Relaxed structures: NbWAlC

In NbWAlC, every Nb atom was replaced by Ti or Zr. Each began in the structure of NbWAlC, and the atoms and the lattice relaxed within its symmetry.

NbWAlC (P63mc), relaxed in PBEsol (our DFT code):
{"group": "P6_3mc", "cell": {"a": 3.04, "c": 13.649}, "sites": [["Al", "2b", "1/3", "2/3", 0.7535], ["C", "2a", 0, 0, 0.4964], ["Nb", "2b", "1/3", "2/3", 0.0894], ["W", "2b", "1/3", "2/3", 0.4108]]}

NbWAlC (P63mc), relaxed in PBE (VASP):
{"group": "P6_3mc", "cell": {"a": 3.068, "c": 13.722}, "sites": [["Al", "2b", "1/3", "2/3", 0.7534], ["C", "2a", 0, 0, 0.4965], ["Nb", "2b", "1/3", "2/3", 0.0894], ["W", "2b", "1/3", "2/3", 0.4107]]}

NbWAlC (P63mc), relaxed in WC (SIESTA):
{"group": "P6_3mc", "cell": {"a": 3.052, "c": 13.685}, "sites": [["Al", "2b", "1/3", "2/3", 0.7535], ["C", "2a", 0, 0, 0.4964], ["Nb", "2b", "1/3", "2/3", 0.0894], ["W", "2b", "1/3", "2/3", 0.4107]]}

TiWAlC (P63mc), relaxed in PBE (VASP):
{"group": "P6_3mc", "cell": {"a": 3.021, "c": 13.652}, "sites": [["Al", "2b", "1/3", "2/3", 0.7509], ["C", "2a", 0, 0, 0.0011], ["Ti", "2b", "1/3", "2/3", 0.0862], ["W", "2b", "1/3", "2/3", 0.4117]]}

TiWAlC (P63mc), relaxed in WC (SIESTA):
{"group": "P6_3mc", "cell": {"a": 3.004, "c": 13.607}, "sites": [["Al", "2b", "1/3", "2/3", 0.7508], ["C", "2a", 0, 0, 0.0012], ["Ti", "2b", "1/3", "2/3", 0.0862], ["W", "2b", "1/3", "2/3", 0.4118]]}

ZrWAlC (P63mc), relaxed in PBE (VASP):
{"group": "P6_3mc", "cell": {"a": 3.146, "c": 14.059}, "sites": [["Al", "2b", "1/3", "2/3", 0.7586], ["C", "2a", 0, 0, 0.4918], ["W", "2b", "1/3", "2/3", 0.4113], ["Zr", "2b", "1/3", "2/3", 0.0883]]}

ZrWAlC (P63mc), relaxed in r2SCAN (our DFT code):
{"group": "P6_3mc", "cell": {"a": 3.132, "c": 14.043}, "sites": [["Al", "2b", "1/3", "2/3", 0.7589], ["C", "2a", 0, 0, 0.4914], ["W", "2b", "1/3", "2/3", 0.4109], ["Zr", "2b", "1/3", "2/3", 0.0888]]}

ZrWAlC (P63mc), relaxed in WC (SIESTA):
{"group": "P6_3mc", "cell": {"a": 3.127, "c": 14.005}, "sites": [["Al", "2b", "1/3", "2/3", 0.7585], ["C", "2a", 0, 0, 0.4919], ["W", "2b", "1/3", "2/3", 0.4112], ["Zr", "2b", "1/3", "2/3", 0.0884]]}

ZrWAlC (P63mc), held on the lattice of NbWAlC, relaxed in PBEsol (our DFT code):
{"group": "P6_3mc", "cell": {"a": 3.04, "c": 13.649}, "sites": [["Al", "2b", "1/3", "2/3", 0.7571], ["C", "2a", 0, 0, 0.4926], ["W", "2b", "1/3", "2/3", 0.4091], ["Zr", "2b", "1/3", "2/3", 0.0911]]}

ZrWAlC (P63mc), held on the lattice of NbWAlC, relaxed in PBE (VASP):
{"group": "P6_3mc", "cell": {"a": 3.068, "c": 13.723}, "sites": [["Al", "2b", "1/3", "2/3", 0.7572], ["C", "2a", 0, 0, 0.4926], ["W", "2b", "1/3", "2/3", 0.409], ["Zr", "2b", "1/3", "2/3", 0.0912]]}

ZrWAlC (P63mc), held on the lattice of NbWAlC, relaxed in WC (SIESTA):
{"group": "P6_3mc", "cell": {"a": 3.052, "c": 13.686}, "sites": [["Al", "2b", "1/3", "2/3", 0.7571], ["C", "2a", 0, 0, 0.4927], ["W", "2b", "1/3", "2/3", 0.4091], ["Zr", "2b", "1/3", "2/3", 0.0912]]}
